Crystal record: Al5SiS4 (I4/m)

Al5SiS4 was derived from Sc5SiS4 (I4/m) by replacing Sc by Al.

The geometry is from PBEsol (our DFT code, 420 eV cutoff) under symmetry constraints. Values from the hybrid HSE06 (our DFT code), the machine-learned potential PET-OMAD-S and r2SCAN (VASP) follow a separate relaxation.

Computing times, on virtual CPUs of a shared AMD EPYC server
Method | k-points | One run
PBEsol (our DFT code) | 7×7×7 | 21 s on 1 CPU
rMS-RPBEl (VASP) | 7×7×7 | not given
r2SCAN (VASP) | 7×7×7 | not given
HSE06 (our DFT code) | 7×7×7 | 46 s on 6 CPUs
HISS (our DFT code) | 7×7×7 | 41 s on 6 CPUs
PET-OMAD-S | n/a | under 1 s on 1 CPU
One run is the wall time to compute the 10-atom cell from scratch, at fixed geometry with those k-points, plus any analysis of its bands, orbitals and charges, which differs between methods.

The formation energy's elemental references include the S8 molecule. HSE06 tends to make a metal's bands too wide and its moments too large, so a GGA is often nearer to measurement. The density of states is a broadened average over interpolated bands, and can be 20% or more from the value at the Fermi level itself. A review of the runs doubts the volume per atom, density of states and formation energy from r2SCAN (VASP), HSE06 (our DFT code) and HISS (our DFT code), as this method may have relaxed the cell to another structure than the given one.

Property | PBEsol | HSE06 | PET-OMAD-S | r2SCAN
Formation energy (eV/atom) | −0.544 | −0.515 | −0.547 | −0.525
Volume per atom (Å³) | 16.81 | 18.43 | 16.79 | 18.48
Bulk modulus (GPa) | n/a | n/a | 60 | n/a
Density of states at E_F (states/eV per atom) | 0.27 | 0.19 | n/a | 0.22
Highest phonon at Γ (cm⁻¹) | 394 | n/a | 386 | n/a

It has no band gap in PBEsol, and the states at the Fermi level are mainly Al s and Al p. It has none in HSE06 or HISS either. Local-orbital BLYP in the program SIESTA has no result, as it relaxes the crystal to another structure.

At 0 K, PBEsol finds no imaginary vibration at the zone centre.

The crystal is tetragonal (I4/m). Its primitive cell in POSCAR format:
Al5SiS4
1.0
-4.0635 4.0635 2.5455
4.0635 -4.0635 2.5455
4.0635 4.0635 -2.5455
Si S Al
1 4 5
Direct
0.5 0.5 0
0.091 0.6927 0.7837
0.909 0.3073 0.2163
0.3073 0.091 0.3982
0.6927 0.909 0.6018
0 0 0
0.2044 0.4066 0.611
0.7956 0.5934 0.389
0.5934 0.2044 0.7977
0.4066 0.7956 0.2023